Relaxed structures: Ti2Sn

Shear strain was applied to Ti2Sn between [001] and [100]. The strain is the decrease of the right angle between them, in hundredths of a radian. Only the atoms relaxed in the strained cells.

Ti2Sn (I4/mmm), relaxed in r2SCAN-L (VASP):
{"group": "I4/mmm", "cell": {"a": 3.476, "c": 9.078}, "sites": [["Sn", "2a", 0, 0, 0], ["Ti", "4e", 0, 0, 0.3297]]}

Ti2Sn (I4/mmm), relaxed in rev-vdW-DF2 (CP2K):
{"group": "I4/mmm", "cell": {"a": 3.488, "c": 9.188}, "sites": [["Sn", "2a", 0, 0, 0], ["Ti", "4e", 0, 0, 0.3272]]}

Ti2Sn (I4/mmm), +1.2% shear strain between [001] and [100], relaxed in r2SCAN (our DFT code):
{"group": "C2/m", "cell": {"a": 9.679, "b": 3.471, "c": 3.471, "beta": 110.33}, "sites": [["Sn", "2a", 0, 0, 0], ["Ti", "4i", 0.1702, 0.5, 0.6698]]}

Ti2Sn (I4/mmm), +1.2% shear strain between [001] and [100], relaxed in PBEsol (our DFT code):
{"group": "C2/m", "cell": {"a": 9.59, "b": 3.443, "c": 3.443, "beta": 110.35}, "sites": [["Sn", "2a", 0, 0, 0], ["Ti", "4i", 0.1706, 0.5, 0.6701]]}

Ti2Sn (I4/mmm), +1.2% shear strain between [001] and [100], relaxed in LDA (VASP):
{"group": "C2/m", "cell": {"a": 9.485, "b": 3.411, "c": 3.411, "beta": 110.39}, "sites": [["Sn", "2a", 0, 0, 0], ["Ti", "4i", 0.1707, 0.5, 0.67]]}

Ti2Sn (I4/mmm), +1.2% shear strain between [001] and [100], relaxed in r2SCAN+SOC (our DFT code):
{"group": "C2/m", "cell": {"a": 9.675, "b": 3.471, "c": 3.471, "beta": 110.33}, "sites": [["Sn", "2a", 0, 0, 0], ["Ti", "4i", 0.1701, 0.5, 0.6697]]}

Ti2Sn (I4/mmm), +1.2% shear strain between [001] and [100], relaxed in r2SCAN-L (VASP):
{"group": "C2/m", "cell": {"a": 9.682, "b": 3.476, "c": 3.476, "beta": 110.35}, "sites": [["Sn", "2a", 0, 0, 0], ["Ti", "4i", 0.1704, 0.5, 0.6705]]}

Ti2Sn (I4/mmm), +1.2% shear strain between [001] and [100], relaxed in HSE06 (our DFT code):
{"group": "C2/m", "cell": {"a": 9.648, "b": 3.454, "c": 3.454, "beta": 110.29}, "sites": [["Sn", "2a", 0, 0, 0], ["Ti", "4i", 0.1703, 0.5, 0.67]]}

Ti2Sn (I4/mmm), +1.2% shear strain between [001] and [100], relaxed in rev-vdW-DF2 (CP2K):
{"group": "C2/m", "cell": {"a": 9.791, "b": 3.488, "c": 3.488, "beta": 110.18}, "sites": [["Sn", "2a", 0, 0, 0], ["Ti", "4i", 0.1728, 0.5, 0.6727]]}

Ti2Sn (I4/mmm), +2.4% shear strain between [001] and [100], relaxed in r2SCAN (our DFT code):
{"group": "C2/m", "cell": {"a": 9.64, "b": 3.471, "c": 3.471, "beta": 109.72}, "sites": [["Sn", "2a", 0, 0, 0], ["Ti", "4i", 0.1702, 0.5, 0.6694]]}

Ti2Sn (I4/mmm), +2.4% shear strain between [001] and [100], relaxed in PBEsol (our DFT code):
{"group": "C2/m", "cell": {"a": 9.551, "b": 3.443, "c": 3.444, "beta": 109.75}, "sites": [["Sn", "2a", 0, 0, 0], ["Ti", "4i", 0.1706, 0.5, 0.6695]]}

Ti2Sn (I4/mmm), +2.4% shear strain between [001] and [100], relaxed in LDA (VASP):
{"group": "C2/m", "cell": {"a": 9.447, "b": 3.411, "c": 3.411, "beta": 109.78}, "sites": [["Sn", "2a", 0, 0, 0], ["Ti", "4i", 0.1707, 0.5, 0.6693]]}

Ti2Sn (I4/mmm), +2.4% shear strain between [001] and [100], relaxed in r2SCAN+SOC (our DFT code):
{"group": "C2/m", "cell": {"a": 9.637, "b": 3.471, "c": 3.471, "beta": 109.73}, "sites": [["Sn", "2a", 0, 0, 0], ["Ti", "4i", 0.1701, 0.5, 0.6693]]}

Ti2Sn (I4/mmm), +2.4% shear strain between [001] and [100], relaxed in r2SCAN-L (VASP):
{"group": "C2/m", "cell": {"a": 9.643, "b": 3.476, "c": 3.476, "beta": 109.75}, "sites": [["Sn", "2a", 0, 0, 0], ["Ti", "4i", 0.1703, 0.5, 0.6698]]}

Ti2Sn (I4/mmm), +2.4% shear strain between [001] and [100], relaxed in HSE06 (our DFT code):
{"group": "C2/m", "cell": {"a": 9.61, "b": 3.454, "c": 3.454, "beta": 109.69}, "sites": [["Sn", "2a", 0, 0, 0], ["Ti", "4i", 0.1703, 0.5, 0.6697]]}

Ti2Sn (I4/mmm), +2.4% shear strain between [001] and [100], relaxed in rev-vdW-DF2 (CP2K):
{"group": "C2/m", "cell": {"a": 9.752, "b": 3.488, "c": 3.488, "beta": 109.58}, "sites": [["Sn", "2a", 0, 0, 0], ["Ti", "4i", 0.173, 0.5, 0.6724]]}

Ti2Sn (I4/mmm), +3.6% shear strain between [001] and [100], relaxed in r2SCAN (our DFT code):
{"group": "C2/m", "cell": {"a": 9.602, "b": 3.471, "c": 3.472, "beta": 109.12}, "sites": [["Sn", "2a", 0, 0, 0], ["Ti", "4i", 0.1701, 0.5, 0.669]]}

Ti2Sn (I4/mmm), +3.6% shear strain between [001] and [100], relaxed in PBEsol (our DFT code):
{"group": "C2/m", "cell": {"a": 9.513, "b": 3.443, "c": 3.444, "beta": 109.15}, "sites": [["Sn", "2a", 0, 0, 0], ["Ti", "4i", 0.1705, 0.5, 0.6689]]}

Ti2Sn (I4/mmm), +3.6% shear strain between [001] and [100], relaxed in LDA (VASP):
{"group": "C2/m", "cell": {"a": 9.41, "b": 3.411, "c": 3.411, "beta": 109.18}, "sites": [["Sn", "2a", 0, 0, 0], ["Ti", "4i", 0.1706, 0.5, 0.6686]]}

Ti2Sn (I4/mmm), +3.6% shear strain between [001] and [100], relaxed in r2SCAN+SOC (our DFT code):
{"group": "C2/m", "cell": {"a": 9.598, "b": 3.471, "c": 3.471, "beta": 109.13}, "sites": [["Sn", "2a", 0, 0, 0], ["Ti", "4i", 0.17, 0.5, 0.6689]]}

Ti2Sn (I4/mmm), +3.6% shear strain between [001] and [100], relaxed in r2SCAN-L (VASP):
{"group": "C2/m", "cell": {"a": 9.605, "b": 3.476, "c": 3.476, "beta": 109.14}, "sites": [["Sn", "2a", 0, 0, 0], ["Ti", "4i", 0.1703, 0.5, 0.6693]]}

Ti2Sn (I4/mmm), +3.6% shear strain between [001] and [100], relaxed in HSE06 (our DFT code):
{"group": "C2/m", "cell": {"a": 9.571, "b": 3.454, "c": 3.455, "beta": 109.08}, "sites": [["Sn", "2a", 0, 0, 0], ["Ti", "4i", 0.1703, 0.5, 0.6694]]}

Ti2Sn (I4/mmm), +3.6% shear strain between [001] and [100], relaxed in rev-vdW-DF2 (CP2K):
{"group": "C2/m", "cell": {"a": 9.714, "b": 3.488, "c": 3.489, "beta": 108.97}, "sites": [["Sn", "2a", 0, 0, 0], ["Ti", "4i", 0.1729, 0.5, 0.6721]]}
